Magnetic moments of Re4Co3B4 (P4/mbm)

The starting structure is Materials Project mp-1213771.

VASP relaxed the atoms and the lattice in PBE, with PBE PAW potentials (B, Co, Re), a 520 eV cutoff, Gaussian smearing of 0.1 eV and 5×5×3 k-points along the computed cell's own vectors. The spins are collinear and spin–orbit coupling is left out, so no moment has an orbital part. An atom's moment is the part within a sphere round it, so the atoms' moments needn't add up to the cell's. In a test, a search of spin orders like the one below ended with antiparallel spins for three in four known antiferromagnets, and with parallel ones for seven in eight ferromagnets.

Computing times, on virtual CPUs of a shared server
Method | k-points | Work | Runs | Total CPU time
PBE (VASP) | 5×5×3 | 1 cell of 22 atoms, relaxed | 4 | 72 min
A total includes any relaxation, mostly from another method's geometry, and further runs for band edges, spin states, other properties or references, whose cells and meshes can differ.

The PBE formation energy is against the pure elements, each relaxed by the same method, and has no fitted corrections. In a test on known compounds, such values lay typically 0.05 eV per atom from measured enthalpies, and over 0.18 in one case of ten. It doesn't show whether the crystal is stable against other compounds.

The crystal is tetragonal (P4/mbm). Its 22-atom cell in extended XYZ format, in Å:
22
Lattice="5.295 0 0 0 5.295 0 0 0 7.9693" pbc="T T T"
B 0.651 3.298 0
B 4.644 1.997 0
B 1.997 0.651 0
B 3.298 4.644 0
B 0 0 3.012
B 0 0 4.958
B 2.648 2.648 4.958
B 2.648 2.648 3.012
Co 0.861 3.508 3.985
Co 4.434 1.787 3.985
Co 1.787 0.861 3.985
Co 3.508 4.434 3.985
Co 0 0 0
Co 2.648 2.648 0
Re 3.571 0.924 1.78
Re 1.724 4.371 6.189
Re 1.724 4.371 1.78
Re 4.371 3.571 1.78
Re 4.371 3.571 6.189
Re 3.571 0.924 6.189
Re 0.924 1.724 6.189
Re 0.924 1.724 1.78

Spin moments in μB, in the same order of atoms:
PBE: 0.00 0.00 0.00 0.00 0.00 0.00 0.00 0.00 0.14 0.14 0.14 0.14 −0.01 −0.01 0.00 0.00 0.00 0.00 0.00 0.00 0.00 0.00

Property | Method and value
Net spin moment of the 22-atom cell | PBE gives 0.55 μB
Formation energy | PBE gives −0.240 eV/atom
Volume | PBE gives 10.16 Å³ per atom

In PBE the state given has parallel spins, and no gap or one of under 0.1 eV. Its spins started with sizes of 2.5 μB on Co. The crystal was first relaxed from a start with parallel spins, and two other patterns of signs were then tried at that geometry. The first state is the one given. The nearest other had no atom with a moment of 0.1 μB or more, with a net moment of 0.00 μB for this cell, and lay within 1 meV per atom of Co of it, above or below. So small a difference leaves the true order open. The relaxation kept the symmetry of the atoms and their starting spins. Any distortions of under 0.02 Å were then averaged out.